Relaxed structures: Li2HgSnSeTe3

A uniaxial stress strained Li2HgSnSeTe3 along [010]. Positive strain is tensile. Indices refer to the conventional cell of the ordered crystal (Cm). The atoms and the rest of the lattice relaxed, so that the only stress is the imposed one.

Li2HgSnSeTe3 (Cm), relaxed in HSE06 (our DFT code):
{"group": "Cm", "cell": {"a": 8.788, "b": 8.955, "c": 7.658, "beta": 124.53}, "sites": [["Hg", "2a", 0.0032, 0.5, 0.5147], ["Li", "4b", 0.4999, 0.2709, 0.9931], ["Se", "2a", 0.3846, 0.5, 0.7595], ["Sn", "2a", 0.4991, 0.5, 0.5185], ["Te", "2a", 0.3813, 0, 0.7886], ["Te", "4b", 0.3779, 0.2566, 0.2522]]}

Li2HgSnSeTe3 (Cm), relaxed in PBEsol (our DFT code):
{"group": "Cm", "cell": {"a": 8.735, "b": 8.925, "c": 7.536, "beta": 124.74}, "sites": [["Hg", "2a", 0.0009, 0.5, 0.5169], ["Li", "4b", 0.0022, 0.2282, 0.9917], ["Se", "2a", 0.3813, 0.5, 0.7622], ["Sn", "2a", 0.4971, 0.5, 0.5172], ["Te", "2a", 0.3841, 0, 0.7971], ["Te", "4b", 0.378, 0.2542, 0.2475]]}

Li2HgSnSeTe3 (Cm), relaxed in LDA (VASP):
{"group": "Cm", "cell": {"a": 8.662, "b": 8.856, "c": 7.442, "beta": 124.95}, "sites": [["Hg", "2a", 0.0019, 0.5, 0.5174], ["Li", "4b", 0.0016, 0.2286, 0.9914], ["Se", "2a", 0.3823, 0.5, 0.7654], ["Sn", "2a", 0.4972, 0.5, 0.5171], ["Te", "2a", 0.3867, 0, 0.8002], ["Te", "4b", 0.3763, 0.2534, 0.2445]]}

Li2HgSnSeTe3 (Cm), +0.8% uniaxial strain along [010], relaxed in HSE06 (our DFT code):
{"group": "Cm", "cell": {"a": 8.789, "b": 9.028, "c": 7.631, "beta": 124.67}, "sites": [["Hg", "2a", 0.0031, 0.5, 0.5141], ["Li", "4b", 0.4993, 0.2705, 0.9919], ["Se", "2a", 0.3852, 0.5, 0.7606], ["Sn", "2a", 0.499, 0.5, 0.5181], ["Te", "2a", 0.3819, 0, 0.7897], ["Te", "4b", 0.3781, 0.2568, 0.2527]]}

Li2HgSnSeTe3 (Cm), +0.8% uniaxial strain along [010], relaxed in PBEsol (our DFT code):
{"group": "Cm", "cell": {"a": 8.736, "b": 8.997, "c": 7.506, "beta": 124.9}, "sites": [["Hg", "2a", 0.0009, 0.5, 0.5163], ["Li", "4b", 0.0014, 0.2287, 0.9903], ["Se", "2a", 0.3821, 0.5, 0.7636], ["Sn", "2a", 0.497, 0.5, 0.5169], ["Te", "2a", 0.3848, 0, 0.7984], ["Te", "4b", 0.3781, 0.2543, 0.248]]}

Li2HgSnSeTe3 (Cm), +0.8% uniaxial strain along [010], relaxed in r2SCAN (our DFT code):
{"group": "Cm", "cell": {"a": 8.819, "b": 9.049, "c": 7.635, "beta": 124.82}, "sites": [["Hg", "2a", 0.0008, 0.5, 0.5137], ["Li", "4b", 0.0001, 0.2288, 0.9916], ["Se", "2a", 0.3848, 0.5, 0.761], ["Sn", "2a", 0.4986, 0.5, 0.5186], ["Te", "2a", 0.3825, 0, 0.7918], ["Te", "4b", 0.3785, 0.2567, 0.2517]]}

Li2HgSnSeTe3 (Cm), +0.8% uniaxial strain along [010], relaxed in LDA (VASP):
{"group": "Cm", "cell": {"a": 8.663, "b": 8.927, "c": 7.412, "beta": 125.12}, "sites": [["Hg", "2a", 0.0019, 0.5, 0.5168], ["Li", "4b", 0.0008, 0.229, 0.99], ["Se", "2a", 0.3831, 0.5, 0.7669], ["Sn", "2a", 0.497, 0.5, 0.5167], ["Te", "2a", 0.3874, 0, 0.8016], ["Te", "4b", 0.3764, 0.2535, 0.2449]]}

Li2HgSnSeTe3 (Cm), +1.6% uniaxial strain along [010], relaxed in HSE06 (our DFT code):
{"group": "Cm", "cell": {"a": 8.791, "b": 9.099, "c": 7.604, "beta": 124.82}, "sites": [["Hg", "2a", 0.0031, 0.5, 0.5137], ["Li", "4b", 0.4987, 0.2702, 0.9908], ["Se", "2a", 0.3858, 0.5, 0.7617], ["Sn", "2a", 0.4988, 0.5, 0.5177], ["Te", "2a", 0.3824, 0, 0.7908], ["Te", "4b", 0.3782, 0.2569, 0.2531]]}

Li2HgSnSeTe3 (Cm), +1.6% uniaxial strain along [010], relaxed in PBEsol (our DFT code):
{"group": "Cm", "cell": {"a": 8.738, "b": 9.068, "c": 7.476, "beta": 125.08}, "sites": [["Hg", "2a", 0.0011, 0.5, 0.5159], ["Li", "4b", 0.0005, 0.2291, 0.989], ["Se", "2a", 0.383, 0.5, 0.7651], ["Sn", "2a", 0.4969, 0.5, 0.5165], ["Te", "2a", 0.3855, 0, 0.7997], ["Te", "4b", 0.3782, 0.2544, 0.2484]]}

Li2HgSnSeTe3 (Cm), +1.6% uniaxial strain along [010], relaxed in r2SCAN (our DFT code):
{"group": "Cm", "cell": {"a": 8.822, "b": 9.121, "c": 7.606, "beta": 124.99}, "sites": [["Hg", "2a", 0.0009, 0.5, 0.5131], ["Li", "4b", 0.4994, 0.2709, 0.9905], ["Se", "2a", 0.3855, 0.5, 0.7623], ["Sn", "2a", 0.4985, 0.5, 0.5183], ["Te", "2a", 0.3831, 0, 0.7929], ["Te", "4b", 0.3786, 0.2569, 0.2521]]}

Li2HgSnSeTe3 (Cm), +1.6% uniaxial strain along [010], relaxed in LDA (VASP):
{"group": "Cm", "cell": {"a": 8.665, "b": 8.998, "c": 7.38, "beta": 125.29}, "sites": [["Hg", "2a", 0.0017, 0.5, 0.5163], ["Li", "4b", 0.0001, 0.2295, 0.9885], ["Se", "2a", 0.3839, 0.5, 0.7685], ["Sn", "2a", 0.4968, 0.5, 0.5163], ["Te", "2a", 0.388, 0, 0.8032], ["Te", "4b", 0.3766, 0.2536, 0.2453]]}

Li2HgSnSeTe3 (Cm), +2.4% uniaxial strain along [010], relaxed in HSE06 (our DFT code):
{"group": "Cm", "cell": {"a": 8.793, "b": 9.171, "c": 7.576, "beta": 124.98}, "sites": [["Hg", "2a", 0.0032, 0.5, 0.5135], ["Li", "4b", 0.498, 0.2699, 0.9897], ["Se", "2a", 0.3865, 0.5, 0.7628], ["Sn", "2a", 0.4986, 0.5, 0.5172], ["Te", "2a", 0.3829, 0, 0.7919], ["Te", "4b", 0.3783, 0.2571, 0.2535]]}

Li2HgSnSeTe3 (Cm), +2.4% uniaxial strain along [010], relaxed in PBEsol (our DFT code):
{"group": "Cm", "cell": {"a": 8.742, "b": 9.139, "c": 7.444, "beta": 125.27}, "sites": [["Hg", "2a", 0.0012, 0.5, 0.5156], ["Li", "4b", 0.4998, 0.2704, 0.9875], ["Se", "2a", 0.384, 0.5, 0.7666], ["Sn", "2a", 0.4966, 0.5, 0.5159], ["Te", "2a", 0.3861, 0, 0.8012], ["Te", "4b", 0.3783, 0.2545, 0.2487]]}

Li2HgSnSeTe3 (Cm), +2.4% uniaxial strain along [010], relaxed in r2SCAN (our DFT code):
{"group": "Cm", "cell": {"a": 8.826, "b": 9.193, "c": 7.577, "beta": 125.16}, "sites": [["Hg", "2a", 0.001, 0.5, 0.5127], ["Li", "4b", 0.4987, 0.2705, 0.9893], ["Se", "2a", 0.3863, 0.5, 0.7635], ["Sn", "2a", 0.4983, 0.5, 0.5178], ["Te", "2a", 0.3837, 0, 0.7941], ["Te", "4b", 0.3786, 0.2571, 0.2525]]}

Li2HgSnSeTe3 (Cm), +2.4% uniaxial strain along [010], relaxed in LDA (VASP):
{"group": "Cm", "cell": {"a": 8.667, "b": 9.069, "c": 7.348, "beta": 125.48}, "sites": [["Hg", "2a", 0.0018, 0.5, 0.516], ["Li", "4b", 0.4993, 0.2701, 0.987], ["Se", "2a", 0.3849, 0.5, 0.7701], ["Sn", "2a", 0.4965, 0.5, 0.5158], ["Te", "2a", 0.3887, 0, 0.8047], ["Te", "4b", 0.3768, 0.2536, 0.2456]]}

Li2HgSnSeTe3 (Cm), +2.4% uniaxial strain along [010], other dimensions held, relaxed in HSE06 (our DFT code):
{"group": "Cm", "cell": {"a": 8.787, "b": 9.171, "c": 7.657, "beta": 124.53}, "sites": [["Hg", "2a", 0.0033, 0.5, 0.513], ["Li", "4b", 0.498, 0.2701, 0.9902], ["Se", "2a", 0.3857, 0.5, 0.7605], ["Sn", "2a", 0.4988, 0.5, 0.5172], ["Te", "2a", 0.3815, 0, 0.7887], ["Te", "4b", 0.3794, 0.2573, 0.256]]}

Li2HgSnSeTe3 (Cm), +2.4% uniaxial strain along [010], other dimensions held, relaxed in PBEsol (our DFT code):
{"group": "Cm", "cell": {"a": 8.735, "b": 9.139, "c": 7.535, "beta": 124.74}, "sites": [["Hg", "2a", 0.0019, 0.5, 0.5151], ["Li", "4b", 0.4994, 0.2707, 0.9884], ["Se", "2a", 0.3833, 0.5, 0.7639], ["Sn", "2a", 0.4971, 0.5, 0.516], ["Te", "2a", 0.3847, 0, 0.797], ["Te", "4b", 0.379, 0.2548, 0.2516]]}

Li2HgSnSeTe3 (Cm), +2.4% uniaxial strain along [010], other dimensions held, relaxed in r2SCAN (our DFT code):
{"group": "Cm", "cell": {"a": 8.817, "b": 9.193, "c": 7.663, "beta": 124.67}, "sites": [["Hg", "2a", 0.0011, 0.5, 0.5122], ["Li", "4b", 0.4986, 0.2707, 0.9898], ["Se", "2a", 0.3855, 0.5, 0.7612], ["Sn", "2a", 0.4985, 0.5, 0.5179], ["Te", "2a", 0.3823, 0, 0.7908], ["Te", "4b", 0.3796, 0.2573, 0.2551]]}

Li2HgSnSeTe3 (Cm), +2.4% uniaxial strain along [010], other dimensions held, relaxed in LDA (VASP):
{"group": "Cm", "cell": {"a": 8.661, "b": 9.069, "c": 7.441, "beta": 124.92}, "sites": [["Hg", "2a", 0.0027, 0.5, 0.5156], ["Li", "4b", 0.499, 0.2704, 0.9879], ["Se", "2a", 0.3842, 0.5, 0.7672], ["Sn", "2a", 0.497, 0.5, 0.5157], ["Te", "2a", 0.3871, 0, 0.8003], ["Te", "4b", 0.3775, 0.2539, 0.2486]]}
